Relaxed structures: HfFeZn4

Superlattices of HfFeZn4 and HfFeAg4 were built with (001) interfaces. Each has n planes of Zn and then n of Ag, and n was varied. Each stands free: its atoms and lattice relaxed, so the two kinds of layer share one in-plane lattice. The two pure crystals are given unstrained, in the same structure.

HfFeZn4 (F-43m), relaxed in HISS:
{"group": "F-43m", "cell": {"a": 7.0}, "sites": [["Fe", "4c", 0.25, 0.25, 0.25], ["Hf", "4a", 0, 0, 0], ["Zn", "16e", 0.1248, 0.1248, 0.6248]]}

HfFeZn4 (F-43m), relaxed in HSE06:
{"group": "F-43m", "cell": {"a": 6.985}, "sites": [["Fe", "4c", 0.25, 0.25, 0.25], ["Hf", "4a", 0, 0, 0], ["Zn", "16e", 0.1244, 0.1244, 0.6244]]}

HfFeZn2Ag2 (Imm2), 1 + 1 superlattice, spin-polarized, unstable to distortion according to a learned potential, relaxed in r2SCAN:
{"group": "Imm2", "cell": {"a": 5.059, "b": 5.332, "c": 7.181}, "sites": [["Ag", "4d", 0, 0.2499, 0.3748], ["Fe", "2b", 0, 0.5, 0.758], ["Hf", "2a", 0, 0, 0.0012], ["Zn", "4c", 0.2488, 0.5, 0.1207]]}

HfFeZn2Ag2 (Imm2), 1 + 1 superlattice, spin-polarized, unstable to distortion according to a learned potential, relaxed in HISS:
{"group": "Imm2", "cell": {"a": 5.119, "b": 5.395, "c": 7.243}, "sites": [["Ag", "4d", 0, 0.2502, 0.3748], ["Fe", "2b", 0, 0.5, 0.7571], ["Hf", "2a", 0, 0, 0.0021], ["Zn", "4c", 0.2479, 0.5, 0.1206]]}

HfFeZn2Ag2 (Imm2), 1 + 1 superlattice, spin-polarized, unstable to distortion according to a learned potential, relaxed in HSE06:
{"group": "Imm2", "cell": {"a": 5.131, "b": 5.402, "c": 7.243}, "sites": [["Ag", "4d", 0, 0.2502, 0.3746], ["Fe", "2b", 0, 0.5, 0.7587], ["Hf", "2a", 0, 0, 0.0013], ["Zn", "4c", 0.2482, 0.5, 0.1205]]}

HfFeZn2Ag2 (P-4m2), 2 + 2 superlattice, spin-polarized, unstable to distortion according to a learned potential, relaxed in r2SCAN:
{"group": "P-4m2", "cell": {"a": 5.199, "c": 7.228}, "sites": [["Ag", "4j", 0, 0.2509, 0.3653], ["Fe", "2g", 0, 0.5, 0.78], ["Hf", "1a", 0, 0, 0], ["Hf", "1c", 0.5, 0.5, 0.5], ["Zn", "4k", 0.2511, 0.5, 0.115]]}

HfFeZn2Ag2 (P-4m2), 2 + 2 superlattice, spin-polarized, unstable to distortion according to a learned potential, relaxed in HSE06:
{"group": "P-4m2", "cell": {"a": 5.264, "c": 7.285}, "sites": [["Ag", "4j", 0, 0.2507, 0.3655], ["Fe", "2g", 0, 0.5, 0.7737], ["Hf", "1a", 0, 0, 0], ["Hf", "1c", 0.5, 0.5, 0.5], ["Zn", "4k", 0.2488, 0.5, 0.1145]]}

HfFeAg4 (F-43m), spin-polarized, unstable to distortion according to a learned potential, relaxed in r2SCAN:
{"group": "F-43m", "cell": {"a": 7.552}, "sites": [["Ag", "16e", 0.1247, 0.1247, 0.6247], ["Fe", "4c", 0.25, 0.25, 0.25], ["Hf", "4a", 0, 0, 0]]}

HfFeAg4 (F-43m), spin-polarized, unstable to distortion according to a learned potential, relaxed in HISS:
{"group": "F-43m", "cell": {"a": 7.614}, "sites": [["Ag", "16e", 0.1246, 0.1246, 0.6246], ["Fe", "4c", 0.25, 0.25, 0.25], ["Hf", "4a", 0, 0, 0]]}

HfFeAg4 (F-43m), spin-polarized, unstable to distortion according to a learned potential, relaxed in HSE06:
{"group": "F-43m", "cell": {"a": 7.613}, "sites": [["Ag", "16e", 0.1247, 0.1247, 0.6247], ["Fe", "4c", 0.25, 0.25, 0.25], ["Hf", "4a", 0, 0, 0]]}
